Hexagonal InB5P6 from first principles

This crystal was modelled from AlB5N6 (P-62m; itself made from BN by substitution) by replacing N by P, then replacing Al by In.

We optimised the atoms and lattice with plane-wave PBE+D3(BJ) in VASP, keeping the symmetry.

Computing times, on virtual CPUs of a shared server
Method | k-points | One run
PBE+D3(BJ) (VASP) | 7×7×5 | 4.6 min on 1 CPU
One run is the wall time to compute the 12-atom cell from scratch, at fixed geometry with those k-points, plus any analysis of its bands, orbitals and charges, which differs between methods.

A machine-learned potential finds that this structure, once disturbed, distorts and gains at least 142 meV per atom. The density of states is a broadened average over interpolated bands, and can be 20% or more from the value at the Fermi level itself. The orbitals' densities at the program's own Fermi level add up to more than the PBE+D3(BJ) density of states. Two such values in three are over 10% too low, and some by half. The formation energy's elemental references include orthorhombic P.

{"space_group": "P-62m (No. 189)", "abc_angstrom": [5.839, 5.839, 6.862], "angles": [90, 90, 120], "sites": [["B", "2c", 0.3333, 0.6667, 0], ["B", "2d", 0.3333, 0.6667, 0.5], ["B", "1a", 0, 0, 0], ["P", "3g", 0, 0.3942, 0.5], ["P", "3f", 0, 0.666, 0], ["In", "1b", 0, 0, 0.5]]}

Property | PBE+D3(BJ)
Formation energy (eV/atom) | 0.235
Volume per atom (Å³) | 16.88
Density of states within 0.4 eV of E_F (states/eV per atom) | 0.07

It has no band gap in PBE+D3(BJ), and the states at the Fermi level are mainly P p.

In PBE+D3(BJ) it is unstable against its elements.